Relaxed structures: Sr2MnTe2F2

In Sr2MnTe2F2, one Mn atom in 4 was replaced by Cr, Cu or Bi. All runs used one cell of 28 atoms, in which the atoms and the lattice relaxed.

Sr2MnTe2F2 (P-4m2), spin-polarized, relaxed in r2SCAN:
{"group": "P-4m2", "cell": {"a": 4.253, "c": 9.518}, "sites": [["F", "1c", 0.5, 0.5, 0.5], ["F", "1d", 0, 0, 0.5], ["Mn", "1a", 0, 0, 0], ["Sr", "2g", 0, 0.5, 0.3603], ["Te", "2g", 0, 0.5, 0.8215]]}

Sr2MnTe2F2 (P-4m2), spin-polarized, relaxed in PBEsol:
{"group": "P-4m2", "cell": {"a": 4.205, "c": 9.238}, "sites": [["F", "1c", 0.5, 0.5, 0.5], ["F", "1d", 0, 0, 0.5], ["Mn", "1a", 0, 0, 0], ["Sr", "2g", 0, 0.5, 0.3564], ["Te", "2g", 0, 0.5, 0.8273]]}

Sr2MnTe2F2 (P-4m2), spin-polarized, relaxed in HSEsol:
{"group": "P-4m2", "cell": {"a": 4.202, "c": 9.507}, "sites": [["F", "1c", 0.5, 0.5, 0.5], ["F", "1d", 0, 0, 0.5], ["Mn", "1a", 0, 0, 0], ["Sr", "2g", 0, 0.5, 0.3615], ["Te", "2g", 0, 0.5, 0.8188]]}

Sr2MnTe2F2 (P-4m2), spin-polarized, relaxed in HSE06:
{"group": "P-4m2", "cell": {"a": 4.249, "c": 9.669}, "sites": [["F", "1c", 0.5, 0.5, 0.5], ["F", "1d", 0, 0, 0.5], ["Mn", "1a", 0, 0, 0], ["Sr", "2g", 0, 0.5, 0.3613], ["Te", "2g", 0, 0.5, 0.8194]]}

Cr substituting for Mn in Sr2MnTe2F2 (P-4m2), 1 in 4, spin-polarized, relaxed in r2SCAN:
{"group": "I-4m2", "cell": {"a": 8.478, "c": 19.166}, "sites": [["Cr", "2a", 0, 0, 0], ["F", "2c", 0, 0.5, 0.25], ["F", "2d", 0, 0.5, 0.75], ["F", "4e", 0, 0, 0.25], ["F", "8h", 0.2497, 0.2502, 0.75], ["Mn", "2b", 0, 0, 0.5], ["Mn", "4f", 0, 0.5, 0.5007], ["Sr", "8i", 0, 0.2499, 0.8199], ["Sr", "8i", 0, 0.25, 0.3195], ["Te", "8i", 0, 0.2492, 0.5894], ["Te", "8i", 0, 0.2494, 0.0895]]}

Cr substituting for Mn in Sr2MnTe2F2 (P-4m2), 1 in 4, spin-polarized, relaxed in PBEsol:
{"group": "I-4m2", "cell": {"a": 8.384, "c": 18.619}, "sites": [["Cr", "2a", 0, 0, 0], ["F", "2c", 0, 0.5, 0.25], ["F", "2d", 0, 0.5, 0.75], ["F", "4e", 0, 0, 0.25], ["F", "8h", 0.2499, 0.2501, 0.75], ["Mn", "2b", 0, 0, 0.5], ["Mn", "4f", 0, 0.5, 0.5011], ["Sr", "8i", 0, 0.2498, 0.8216], ["Sr", "8i", 0, 0.2501, 0.3215], ["Te", "8i", 0, 0.2488, 0.5866], ["Te", "8i", 0, 0.2499, 0.0866]]}

Cu substituting for Mn in Sr2MnTe2F2 (P-4m2), 1 in 4, spin-polarized, relaxed in r2SCAN:
{"group": "I-4m2", "cell": {"a": 8.453, "c": 19.004}, "sites": [["Cu", "2a", 0, 0, 0], ["F", "2c", 0, 0.5, 0.25], ["F", "2d", 0, 0.5, 0.75], ["F", "4e", 0, 0, 0.2505], ["F", "8h", 0.2496, 0.2504, 0.25], ["Mn", "2b", 0, 0, 0.5], ["Mn", "4f", 0, 0.5, 0.0011], ["Sr", "8i", 0, 0.2485, 0.8206], ["Sr", "8i", 0, 0.2515, 0.3205], ["Te", "8i", 0, 0.2455, 0.0852], ["Te", "8i", 0, 0.2508, 0.5887]]}

Cu substituting for Mn in Sr2MnTe2F2 (P-4m2), 1 in 4, spin-polarized, relaxed in PBEsol:
{"group": "I-4m2", "cell": {"a": 8.361, "c": 18.512}, "sites": [["Cu", "2a", 0, 0, 0], ["F", "2c", 0, 0.5, 0.25], ["F", "2d", 0, 0.5, 0.75], ["F", "4e", 0, 0, 0.2507], ["F", "8h", 0.25, 0.25, 0.75], ["Mn", "2b", 0, 0, 0.5], ["Mn", "4f", 0, 0.5, 0.0015], ["Sr", "8i", 0, 0.2485, 0.8224], ["Sr", "8i", 0, 0.2513, 0.3222], ["Te", "8i", 0, 0.2468, 0.0838], ["Te", "8i", 0, 0.2514, 0.5853]]}

Cu substituting for Mn in Sr2MnTe2F2 (P-4m2), 1 in 4, spin-polarized, relaxed in HSEsol:
{"group": "I-4m2", "cell": {"a": 8.355, "c": 18.946}, "sites": [["Cu", "2a", 0, 0, 0], ["F", "2c", 0, 0.5, 0.25], ["F", "2d", 0, 0.5, 0.75], ["F", "4e", 0, 0, 0.2501], ["F", "8h", 0.2495, 0.2505, 0.25], ["Mn", "2b", 0, 0, 0.5], ["Mn", "4f", 0, 0.5, 0.0006], ["Sr", "8i", 0, 0.2488, 0.8204], ["Sr", "8i", 0, 0.2512, 0.32], ["Te", "8i", 0, 0.2446, 0.0861], ["Te", "8i", 0, 0.2504, 0.5903]]}

Cu substituting for Mn in Sr2MnTe2F2 (P-4m2), 1 in 4, spin-polarized, relaxed in HSE06:
{"group": "I-4m2", "cell": {"a": 8.446, "c": 19.294}, "sites": [["Cu", "2a", 0, 0, 0], ["F", "2c", 0, 0.5, 0.25], ["F", "2d", 0, 0.5, 0.75], ["F", "4e", 0, 0, 0.25], ["F", "8h", 0.2495, 0.2505, 0.25], ["Mn", "2b", 0, 0, 0.5], ["Mn", "4f", 0, 0.5, 0.0005], ["Sr", "8i", 0, 0.2489, 0.8203], ["Sr", "8i", 0, 0.2512, 0.3199], ["Te", "8i", 0, 0.2451, 0.0861], ["Te", "8i", 0, 0.2501, 0.5901]]}

Bi substituting for Mn in Sr2MnTe2F2 (P-4m2), 1 in 4, spin-polarized, relaxed in r2SCAN:
{"group": "I-4m2", "cell": {"a": 8.577, "c": 19.413}, "sites": [["Bi", "2a", 0, 0, 0], ["F", "2c", 0, 0.5, 0.25], ["F", "2d", 0, 0.5, 0.75], ["F", "4e", 0, 0, 0.2464], ["F", "8h", 0.2454, 0.2546, 0.75], ["Mn", "2b", 0, 0, 0.5], ["Mn", "4f", 0, 0.5, 0.0021], ["Sr", "8i", 0, 0.2445, 0.3151], ["Sr", "8i", 0, 0.2537, 0.8204], ["Te", "8i", 0, 0.2511, 0.5881], ["Te", "8i", 0, 0.2717, 0.099]]}

Bi substituting for Mn in Sr2MnTe2F2 (P-4m2), 1 in 4, spin-polarized, relaxed in PBEsol:
{"group": "I-4m2", "cell": {"a": 8.492, "c": 18.903}, "sites": [["Bi", "2a", 0, 0, 0], ["F", "2c", 0, 0.5, 0.25], ["F", "2d", 0, 0.5, 0.75], ["F", "4e", 0, 0, 0.2458], ["F", "8h", 0.2455, 0.2545, 0.75], ["Mn", "2b", 0, 0, 0.5], ["Mn", "4f", 0, 0.5, 0.0011], ["Sr", "8i", 0, 0.2434, 0.3166], ["Sr", "8i", 0, 0.2541, 0.822], ["Te", "8i", 0, 0.2503, 0.5859], ["Te", "8i", 0, 0.2742, 0.097]]}

Bi substituting for Mn in Sr2MnTe2F2 (P-4m2), 1 in 4, spin-polarized, relaxed in HSEsol:
{"group": "I-4m2", "cell": {"a": 8.459, "c": 19.436}, "sites": [["Bi", "2a", 0, 0, 0], ["F", "2c", 0, 0.5, 0.25], ["F", "2d", 0, 0.5, 0.75], ["F", "4e", 0, 0, 0.2463], ["F", "8h", 0.2453, 0.2547, 0.75], ["Mn", "2b", 0, 0, 0.5], ["Mn", "4f", 0, 0.5, 0.0017], ["Sr", "8i", 0, 0.2447, 0.3145], ["Sr", "8i", 0, 0.2534, 0.8201], ["Te", "8i", 0, 0.2512, 0.5892], ["Te", "8i", 0, 0.2713, 0.0998]]}

Bi substituting for Mn in Sr2MnTe2F2 (P-4m2), 1 in 4, spin-polarized, relaxed in HSE06:
{"group": "I-4m2", "cell": {"a": 8.552, "c": 19.751}, "sites": [["Bi", "2a", 0, 0, 0], ["F", "2c", 0, 0.5, 0.25], ["F", "2d", 0, 0.5, 0.75], ["F", "4e", 0, 0, 0.2468], ["F", "8h", 0.2456, 0.2544, 0.75], ["Mn", "2b", 0, 0, 0.5], ["Mn", "4f", 0, 0.5, 0.0015], ["Sr", "8i", 0, 0.2452, 0.3149], ["Sr", "8i", 0, 0.2533, 0.82], ["Te", "8i", 0, 0.2512, 0.589], ["Te", "8i", 0, 0.2705, 0.0992]]}
